Relaxed structures: In2NS

One point defect at a time was put into In2NS: N vacancy; S-on-N antisite. The perfect cell has 28 atoms. Its lattice was held, and the atoms relaxed.

A neutral N vacancy in In2NS (R-3m), 28-atom cell, relaxed in PBE (Quantum ESPRESSO):
{"group": "R-3", "cell": {"a": 9.597, "c": 18.338}, "sites": [["In", "6c", 0, 0, 0.2634], ["In", "18f", 0.0461, 0.8126, 0.933], ["In", "18f", 0.047, 0.8089, 0.4016], ["N", "18f", 0.0284, 0.8134, 0.6681], ["S", "3b", 0, 0, 0.5], ["S", "18f", 0.0496, 0.8055, 0.1695]]}

A neutral S-on-N antisite in In2NS (R-3m), 28-atom cell, relaxed in PBE (Quantum ESPRESSO):
{"group": "R-3", "cell": {"a": 9.597, "c": 18.338}, "sites": [["In", "6c", 0, 0, 0.2649], ["In", "18f", 0.0448, 0.8087, 0.403], ["In", "18f", 0.0562, 0.7923, 0.9272], ["N", "18f", 0.0446, 0.8112, 0.667], ["S", "3a", 0, 0, 0], ["S", "3b", 0, 0, 0.5], ["S", "18f", 0.0531, 0.8162, 0.1648]]}
